Relaxed structures: YGaAlN3

In YGaAlN3, a fraction x of the Ga atoms was replaced by In. Every composition used one cell of 12 atoms with 2 of these sites, and the atoms and the lattice relaxed.

YInAlN3 (Cm), relaxed in PBE:
{"group": "Cm", "cell": {"a": 6.048, "b": 10.508, "c": 5.531, "beta": 90.16}, "sites": [["Al", "4b", 0.1687, 0.1688, 0.0087], ["In", "4b", 0.3372, 0.3255, 0.5073], ["N", "2a", 0.17, 0.5, 0.6055], ["N", "2a", 0.2921, 0, 0.094], ["N", "4b", 0.1588, 0.1732, 0.6677], ["N", "4b", 0.3607, 0.3094, 0.1117], ["Y", "2a", 0.1757, 0.5, 0.0176], ["Y", "2a", 0.3114, 0, 0.5161]]}
